Relaxed structures: KNaCu2TeSe

Shear strain was applied to KNaCu2TeSe between [11-20] and [1-100]. The strain is the decrease of the right angle between them, in hundredths of a radian. Indices refer to the conventional cell of the ordered crystal (P-3m1). Only the atoms relaxed in the strained cells.

KNaCu2TeSe (P-3m1), relaxed in r2SCAN (VASP):
{"group": "P-3m1", "cell": {"a": 4.29, "c": 18.094}, "sites": [["Cu", "2d", "1/3", "2/3", 0.145], ["Cu", "2d", "1/3", "2/3", 0.6338], ["K", "1a", 0, 0, 0], ["K", "1b", 0, 0, 0.5], ["Na", "2c", 0, 0, 0.2611], ["Se", "2d", "1/3", "2/3", 0.3697], ["Te", "2d", "1/3", "2/3", 0.8587]]}

KNaCu2TeSe (P-3m1), relaxed in PBEsol (GPAW):
{"group": "P-3m1", "cell": {"a": 4.259, "c": 18.066}, "sites": [["Cu", "2d", "1/3", "2/3", 0.1449], ["Cu", "2d", "1/3", "2/3", 0.6334], ["K", "1a", 0, 0, 0], ["K", "1b", 0, 0, 0.5], ["Na", "2c", 0, 0, 0.2618], ["Se", "2d", "1/3", "2/3", 0.3701], ["Te", "2d", "1/3", "2/3", 0.86]]}

KNaCu2TeSe (P-3m1), +1.8% shear strain between [11-20] and [1-100], relaxed in r2SCAN (VASP):
{"group": "P-1", "cell": {"a": 4.257, "b": 4.29, "c": 18.097, "alpha": 90.0, "beta": 90.0, "gamma": 119.22}, "sites": [["Cu", "2i", 0.3331, 0.6665, 0.3662], ["Cu", "2i", 0.3345, 0.6722, 0.855], ["K", "1a", 0, 0, 0], ["K", "1b", 0, 0, 0.5], ["Na", "2i", 0.0003, 0.9994, 0.739], ["Se", "2i", 0.3336, 0.6689, 0.6304], ["Te", "2i", 0.3322, 0.6657, 0.1413]]}

KNaCu2TeSe (P-3m1), +1.8% shear strain between [11-20] and [1-100], relaxed in PBEsol (GPAW):
{"group": "P-1", "cell": {"a": 4.226, "b": 4.259, "c": 18.065, "alpha": 90.0, "beta": 90.0, "gamma": 119.22}, "sites": [["Cu", "2i", 0.3333, 0.6672, 0.3666], ["Cu", "2i", 0.3333, 0.6716, 0.8551], ["K", "1a", 0, 0, 0], ["K", "1b", 0, 0, 0.5], ["Na", "2i", 0.0001, 0.0007, 0.2618], ["Se", "2i", 0.3334, 0.6686, 0.6298], ["Te", "2i", 0.3333, 0.667, 0.14]]}

KNaCu2TeSe (P-3m1), +3.6% shear strain between [11-20] and [1-100], relaxed in r2SCAN (VASP):
{"group": "P-1", "cell": {"a": 4.224, "b": 4.291, "c": 18.097, "alpha": 90.0, "beta": 90.0, "gamma": 118.44}, "sites": [["Cu", "2i", 0.3324, 0.6667, 0.3662], ["Cu", "2i", 0.3343, 0.6753, 0.8551], ["K", "1a", 0, 0, 0], ["K", "1b", 0, 0, 0.5], ["Na", "2i", 0.0018, 0.9981, 0.739], ["Se", "2i", 0.3343, 0.6708, 0.6304], ["Te", "2i", 0.3323, 0.6669, 0.1412]]}

KNaCu2TeSe (P-3m1), +3.6% shear strain between [11-20] and [1-100], relaxed in PBEsol (GPAW):
{"group": "P-1", "cell": {"a": 4.193, "b": 4.26, "c": 18.065, "alpha": 90.0, "beta": 90.0, "gamma": 118.44}, "sites": [["Cu", "2i", 0.333, 0.6671, 0.3666], ["Cu", "2i", 0.3333, 0.6763, 0.8551], ["K", "1a", 0, 0, 0], ["K", "1b", 0, 0, 0.5], ["Na", "2i", 0.0001, 0.0008, 0.2618], ["Se", "2i", 0.3337, 0.6712, 0.6298], ["Te", "2i", 0.3333, 0.6668, 0.14]]}

KNaCu2TeSe (P-3m1), +5.4% shear strain between [11-20] and [1-100], relaxed in r2SCAN (VASP):
{"group": "P-1", "cell": {"a": 4.19, "b": 4.292, "c": 18.097, "alpha": 90.0, "beta": 90.0, "gamma": 117.66}, "sites": [["Cu", "2i", 0.333, 0.6662, 0.3663], ["Cu", "2i", 0.3339, 0.6808, 0.855], ["K", "1a", 0, 0, 0], ["K", "1b", 0, 0, 0.5], ["Na", "2i", 0.0006, 0.0017, 0.2616], ["Se", "2i", 0.3339, 0.6736, 0.6304], ["Te", "2i", 0.3326, 0.666, 0.1413]]}

KNaCu2TeSe (P-3m1), +5.4% shear strain between [11-20] and [1-100], relaxed in PBEsol (GPAW):
{"group": "P-1", "cell": {"a": 4.16, "b": 4.26, "c": 18.065, "alpha": 90.0, "beta": 90.0, "gamma": 117.66}, "sites": [["Cu", "2i", 0.3326, 0.6672, 0.3666], ["Cu", "2i", 0.3332, 0.6807, 0.8552], ["K", "1a", 0, 0, 0], ["K", "1b", 0, 0, 0.5], ["Na", "2i", 0.0003, 0.0014, 0.2618], ["Se", "2i", 0.3342, 0.6737, 0.6298], ["Te", "2i", 0.3332, 0.6668, 0.14]]}
